Relaxed structures: Mn4Fe2PtNi3

In Mn4Fe2PtNi3, every Mn atom was replaced by Cr, Co or Re. Each began in the structure of Mn4Fe2PtNi3, and the atoms and the lattice relaxed within its symmetry.

Mn4Fe2PtNi3 (P4mm), spin-polarized, relaxed in PBEsol:
{"group": "P4mm", "cell": {"a": 2.855, "c": 13.994}, "sites": [["Fe", "1b", 0.5, 0.5, 0.3031], ["Fe", "1b", 0.5, 0.5, 0.4963], ["Mn", "1a", 0, 0, 0.0048], ["Mn", "1a", 0, 0, 0.2082], ["Mn", "1a", 0, 0, 0.3994], ["Mn", "1a", 0, 0, 0.5908], ["Ni", "1b", 0.5, 0.5, 0.1064], ["Ni", "1b", 0.5, 0.5, 0.6807], ["Ni", "1b", 0.5, 0.5, 0.9139], ["Pt", "1a", 0, 0, 0.7964]]}

Mn4Fe2PtNi3 (P4mm), spin-polarized, relaxed in r2SCAN (doubtful):
{"group": "P4mm", "cell": {"a": 2.803, "c": 16.46}, "sites": [["Fe", "1b", 0.5, 0.5, 0.2913], ["Fe", "1b", 0.5, 0.5, 0.5049], ["Mn", "1a", 0, 0, 0.0003], ["Mn", "1a", 0, 0, 0.1866], ["Mn", "1a", 0, 0, 0.398], ["Mn", "1a", 0, 0, 0.6096], ["Ni", "1b", 0.5, 0.5, 0.0927], ["Ni", "1b", 0.5, 0.5, 0.7003], ["Ni", "1b", 0.5, 0.5, 0.9111], ["Pt", "1a", 0, 0, 0.8053]]}

Cr4Fe2PtNi3 (P4mm), spin-polarized, unstable to distortion according to a learned potential, relaxed in r2SCAN (doubtful):
{"group": "P4mm", "cell": {"a": 2.918, "c": 14.28}, "sites": [["Cr", "1a", 0, 0, 0.1999], ["Cr", "1a", 0, 0, 0.4007], ["Cr", "1a", 0, 0, 0.602], ["Cr", "1a", 0, 0, 0.9975], ["Fe", "1b", 0.5, 0.5, 0.3069], ["Fe", "1b", 0.5, 0.5, 0.4979], ["Ni", "1b", 0.5, 0.5, 0.0989], ["Ni", "1b", 0.5, 0.5, 0.6871], ["Ni", "1b", 0.5, 0.5, 0.9101], ["Pt", "1a", 0, 0, 0.7989]]}

Co4Fe2PtNi3 (P4mm), spin-polarized, unstable to distortion according to a learned potential, relaxed in r2SCAN:
{"group": "P4mm", "cell": {"a": 2.833, "c": 14.372}, "sites": [["Co", "1a", 0, 0, 0.0073], ["Co", "1a", 0, 0, 0.2025], ["Co", "1a", 0, 0, 0.397], ["Co", "1a", 0, 0, 0.593], ["Fe", "1b", 0.5, 0.5, 0.2972], ["Fe", "1b", 0.5, 0.5, 0.4959], ["Ni", "1b", 0.5, 0.5, 0.1042], ["Ni", "1b", 0.5, 0.5, 0.6851], ["Ni", "1b", 0.5, 0.5, 0.9173], ["Pt", "1a", 0, 0, 0.8006]]}

Re4Fe2PtNi3 (P4mm), spin-polarized, unstable to distortion according to a learned potential, relaxed in r2SCAN:
{"group": "P4mm", "cell": {"a": 3.066, "c": 13.664}, "sites": [["Fe", "1b", 0.5, 0.5, 0.2938], ["Fe", "1b", 0.5, 0.5, 0.5032], ["Ni", "1b", 0.5, 0.5, 0.0954], ["Ni", "1b", 0.5, 0.5, 0.6996], ["Ni", "1b", 0.5, 0.5, 0.9068], ["Pt", "1a", 0, 0, 0.8021], ["Re", "1a", 0, 0, 0.0037], ["Re", "1a", 0, 0, 0.1906], ["Re", "1a", 0, 0, 0.4014], ["Re", "1a", 0, 0, 0.6033]]}

Re4Fe2PtNi3 (P4mm), held on the lattice of Mn4Fe2PtNi3, spin-polarized, relaxed in PBEsol:
{"group": "P4mm", "cell": {"a": 2.854, "c": 13.989}, "sites": [["Fe", "1b", 0.5, 0.5, 0.296], ["Fe", "1b", 0.5, 0.5, 0.499], ["Ni", "1b", 0.5, 0.5, 0.1034], ["Ni", "1b", 0.5, 0.5, 0.6987], ["Ni", "1b", 0.5, 0.5, 0.9028], ["Pt", "1a", 0, 0, 0.8005], ["Re", "1a", 0, 0, 0.0011], ["Re", "1a", 0, 0, 0.1984], ["Re", "1a", 0, 0, 0.399], ["Re", "1a", 0, 0, 0.6012]]}

Re4Fe2PtNi3 (P4mm), held on the lattice of Mn4Fe2PtNi3, spin-polarized, relaxed in r2SCAN (doubtful):
{"group": "P4mm", "cell": {"a": 2.864, "c": 14.893}, "sites": [["Fe", "1b", 0.5, 0.5, 0.2984], ["Fe", "1b", 0.5, 0.5, 0.4999], ["Ni", "1b", 0.5, 0.5, 0.1015], ["Ni", "1b", 0.5, 0.5, 0.6978], ["Ni", "1b", 0.5, 0.5, 0.9026], ["Pt", "1a", 0, 0, 0.8001], ["Re", "1a", 0, 0, 0.1993], ["Re", "1a", 0, 0, 0.4001], ["Re", "1a", 0, 0, 0.6016], ["Re", "1a", 0, 0, 0.9988]]}
